Relaxed structures: TiSSe

In TiSSe, one Se atom in 8 was replaced by Br or Sb. All runs used one cell of 24 atoms, in which the atoms and the lattice relaxed.

TiSSe (P-6m2), relaxed in PBE+D3(BJ) (VASP):
{"group": "P-6m2", "cell": {"a": 3.376, "c": 11.937}, "sites": [["S", "2h", "1/3", "2/3", 0.124], ["Se", "2i", "2/3", "1/3", 0.3634], ["Ti", "1d", "1/3", "2/3", 0.5], ["Ti", "1e", "2/3", "1/3", 0]]}

Br substituting for Se in TiSSe (P-6m2), 1 in 8, relaxed in PBE+D3(BJ) (VASP):
{"group": "P3m1", "cell": {"a": 6.743, "c": 12.025}, "sites": [["Br", "1a", 0, 0, 0.3596], ["S", "1b", "1/3", "2/3", 0.1224], ["S", "1b", "1/3", "2/3", 0.8755], ["S", "3d", 0.3333, 0.1666, 0.8753], ["S", "3d", 0.3337, 0.1668, 0.122], ["Se", "1a", 0, 0, 0.6334], ["Se", "3d", 0.5005, 0.0011, 0.6384], ["Se", "3d", 0.5005, 0.0011, 0.3655], ["Ti", "1a", 0, 0, 0.9972], ["Ti", "1b", "1/3", "2/3", 0.5007], ["Ti", "3d", 0.0002, 0.5001, 0.999], ["Ti", "3d", 0.3395, 0.1698, 0.5035]]}

Sb substituting for Se in TiSSe (P-6m2), 1 in 8, relaxed in PBE+D3(BJ) (VASP):
{"group": "P3m1", "cell": {"a": 6.78, "c": 12.085}, "sites": [["S", "1b", "1/3", "2/3", 0.1297], ["S", "1b", "1/3", "2/3", 0.8791], ["S", "3d", 0.3247, 0.1624, 0.124], ["S", "3d", 0.3398, 0.1699, 0.8828], ["Sb", "1a", 0, 0, 0.2664], ["Se", "1a", 0, 0, 0.594], ["Se", "3d", 0.0048, 0.5024, 0.37], ["Se", "3d", 0.0055, 0.5028, 0.6506], ["Ti", "1a", 0, 0, 0.9882], ["Ti", "1b", "1/3", "2/3", 0.5097], ["Ti", "3d", 0.0133, 0.5067, 0.0032], ["Ti", "3d", 0.3803, 0.1902, 0.5138]]}
